Relaxed structures: SrMg9Y2

One point defect at a time was put into SrMg9Y2: Sr vacancy; Y vacancy; Mg-on-Y antisite. The perfect cell has 48 atoms. Its lattice was held, and the atoms relaxed.

SrMg9Y2 (R-3m), relaxed in r2SCAN:
{"group": "R-3m", "cell": {"a": 6.132, "c": 29.682}, "sites": [["Mg", "3b", 0, 0, 0.5], ["Mg", "6c", 0, 0, 0.3344], ["Mg", "18h", 0.0053, 0.5027, 0.9144], ["Sr", "3a", 0, 0, 0], ["Y", "6c", 0, 0, 0.1469]]}

SrMg9Y2 (R-3m), relaxed in PBEsol:
{"group": "R-3m", "cell": {"a": 6.075, "c": 29.548}, "sites": [["Mg", "3b", 0, 0, 0.5], ["Mg", "6c", 0, 0, 0.3345], ["Mg", "18h", 0.0055, 0.5027, 0.9141], ["Sr", "3a", 0, 0, 0], ["Y", "6c", 0, 0, 0.1475]]}

A neutral Sr vacancy in SrMg9Y2 (R-3m), 48-atom cell, relaxed in r2SCAN:
{"group": "R-3m", "cell": {"a": 12.264, "c": 29.682}, "sites": [["Mg", "3b", 0, 0, 0.5], ["Mg", "6c", 0, 0, 0.3345], ["Mg", "9d", 0, 0.5, 0.5], ["Mg", "18h", 0.018, 0.509, 0.6656], ["Mg", "18h", 0.0824, 0.1649, 0.7509], ["Mg", "18h", 0.0848, 0.1696, 0.582], ["Mg", "36i", 0.0031, 0.2539, 0.0871], ["Sr", "9e", 0, 0.5, 0], ["Y", "6c", 0, 0, 0.1482], ["Y", "18h", 0.0003, 0.5001, 0.1474]]}

A neutral Sr vacancy in SrMg9Y2 (R-3m), 48-atom cell, relaxed in PBEsol:
{"group": "R-3m", "cell": {"a": 12.15, "c": 29.548}, "sites": [["Mg", "3b", 0, 0, 0.5], ["Mg", "6c", 0, 0, 0.3345], ["Mg", "9d", 0, 0.5, 0.5], ["Mg", "18h", 0.018, 0.509, 0.6655], ["Mg", "18h", 0.0824, 0.1648, 0.7511], ["Mg", "18h", 0.0848, 0.1696, 0.5818], ["Mg", "36i", 0.0032, 0.254, 0.0874], ["Sr", "9e", 0, 0.5, 0], ["Y", "6c", 0, 0, 0.1488], ["Y", "18h", 0.0004, 0.5002, 0.1478]]}

A neutral Y vacancy in SrMg9Y2 (R-3m), 48-atom cell, relaxed in r2SCAN:
{"group": "R3m", "cell": {"a": 12.264, "c": 29.682}, "sites": [["Mg", "3a", 0, 0, 0.3345], ["Mg", "3a", 0, 0, 0.4996], ["Mg", "3a", 0, 0, 0.6651], ["Mg", "9b", 0.0007, 0.5003, 0.6659], ["Mg", "9b", 0.0824, 0.1649, 0.7514], ["Mg", "9b", 0.0852, 0.1705, 0.5805], ["Mg", "9b", 0.163, 0.0815, 0.2479], ["Mg", "9b", 0.1681, 0.3363, 0.6671], ["Mg", "9b", 0.1692, 0.0846, 0.4189], ["Mg", "9b", 0.1697, 0.3393, 0.8333], ["Mg", "18c", 0.0025, 0.2527, 0.0857], ["Mg", "18c", 0.0796, 0.4118, 0.5813], ["Sr", "3a", 0, 0, 0.0012], ["Sr", "9b", 0.0001, 0.5001, 0.0016], ["Y", "3a", 0, 0, 0.1466], ["Y", "9b", 0.0002, 0.5001, 0.1464], ["Y", "9b", 0.1668, 0.3336, 0.1865]]}

A neutral Y vacancy in SrMg9Y2 (R-3m), 48-atom cell, relaxed in PBEsol:
{"group": "R3m", "cell": {"a": 12.15, "c": 29.548}, "sites": [["Mg", "3a", 0, 0, 0.3345], ["Mg", "3a", 0, 0, 0.4997], ["Mg", "3a", 0, 0, 0.6653], ["Mg", "9b", 0.0004, 0.5002, 0.6658], ["Mg", "9b", 0.0824, 0.1648, 0.752], ["Mg", "9b", 0.0851, 0.1702, 0.5803], ["Mg", "9b", 0.163, 0.0815, 0.2475], ["Mg", "9b", 0.168, 0.3359, 0.6673], ["Mg", "9b", 0.1692, 0.0846, 0.419], ["Mg", "9b", 0.1697, 0.3394, 0.8332], ["Mg", "18c", 0.0028, 0.2528, 0.0859], ["Mg", "18c", 0.0801, 0.4119, 0.581], ["Sr", "3a", 0, 0, 0.0012], ["Sr", "9b", 0.0002, 0.5001, 0.0019], ["Y", "3a", 0, 0, 0.1468], ["Y", "9b", 0.002, 0.501, 0.1467], ["Y", "9b", 0.1669, 0.3339, 0.1858]]}

A neutral Mg-on-Y antisite in SrMg9Y2 (R-3m), 48-atom cell, relaxed in r2SCAN:
{"group": "R3m", "cell": {"a": 12.264, "c": 29.682}, "sites": [["Mg", "3a", 0, 0, 0.3341], ["Mg", "3a", 0, 0, 0.5], ["Mg", "3a", 0, 0, 0.6654], ["Mg", "3a", 0, 0, 0.8538], ["Mg", "9b", 0.0007, 0.5003, 0.6657], ["Mg", "9b", 0.082, 0.1639, 0.7519], ["Mg", "9b", 0.0851, 0.1702, 0.5809], ["Mg", "9b", 0.1637, 0.0819, 0.2474], ["Mg", "9b", 0.1671, 0.3343, 0.8332], ["Mg", "9b", 0.1679, 0.3357, 0.6675], ["Mg", "9b", 0.1687, 0.0844, 0.4188], ["Mg", "18c", 0.0028, 0.2526, 0.0858], ["Mg", "18c", 0.0844, 0.4157, 0.5808], ["Sr", "3a", 0, 0, 0.9998], ["Sr", "9b", 0.1668, 0.3337, 0.3348], ["Y", "3a", 0, 0, 0.1464], ["Y", "9b", 0.1669, 0.3337, 0.1863], ["Y", "9b", 0.1673, 0.3346, 0.4804]]}

A neutral Mg-on-Y antisite in SrMg9Y2 (R-3m), 48-atom cell, relaxed in PBEsol:
{"group": "R3m", "cell": {"a": 12.15, "c": 29.548}, "sites": [["Mg", "3a", 0, 0, 0.3342], ["Mg", "3a", 0, 0, 0.5], ["Mg", "3a", 0, 0, 0.6654], ["Mg", "3a", 0, 0, 0.8538], ["Mg", "9b", 0.0006, 0.5003, 0.6656], ["Mg", "9b", 0.082, 0.1641, 0.7521], ["Mg", "9b", 0.085, 0.17, 0.5807], ["Mg", "9b", 0.1636, 0.0818, 0.2472], ["Mg", "9b", 0.1672, 0.3344, 0.8332], ["Mg", "9b", 0.1679, 0.3358, 0.6676], ["Mg", "9b", 0.1688, 0.0844, 0.4191], ["Mg", "18c", 0.003, 0.2528, 0.0861], ["Mg", "18c", 0.0838, 0.4149, 0.5805], ["Sr", "3a", 0, 0, 0.9997], ["Sr", "9b", 0.1668, 0.3336, 0.3349], ["Y", "3a", 0, 0, 0.1468], ["Y", "9b", 0.1669, 0.3339, 0.1858], ["Y", "9b", 0.1671, 0.3342, 0.4808]]}
